Relaxed structures: K2BrCl

One point defect at a time was put into K2BrCl: Br vacancy; Cl-on-Br antisite. The perfect cell has 32 atoms. Its lattice was held, and the atoms relaxed.

A neutral Br vacancy in K2BrCl (P4/mmm), 32-atom cell, spin-polarized, relaxed in PBEsol (GPAW):
{"group": "I4/mmm", "cell": {"a": 10.829, "c": 15.339}, "sites": [["Br", "2a", 0, 0, 0], ["Br", "4c", 0, 0.5, 0], ["Br", "4d", 0, 0.5, 0.25], ["Br", "4e", 0, 0, 0.2524], ["Cl", "8f", 0.25, 0.25, 0.25], ["Cl", "8h", 0.2477, 0.2477, 0.5], ["K", "16n", 0, 0.2498, 0.3756], ["K", "16n", 0, 0.2504, 0.1256]]}

A neutral Cl-on-Br antisite in K2BrCl (P4/mmm), 32-atom cell, relaxed in PBEsol (GPAW):
{"group": "I4/mmm", "cell": {"a": 10.829, "c": 15.339}, "sites": [["Br", "2a", 0, 0, 0], ["Br", "4c", 0, 0.5, 0], ["Br", "4d", 0, 0.5, 0.25], ["Br", "4e", 0, 0, 0.251], ["Cl", "2b", 0, 0, 0.5], ["Cl", "8f", 0.25, 0.25, 0.25], ["Cl", "8h", 0.2482, 0.2482, 0.5], ["K", "16n", 0, 0.2468, 0.3771], ["K", "16n", 0, 0.2509, 0.1259]]}
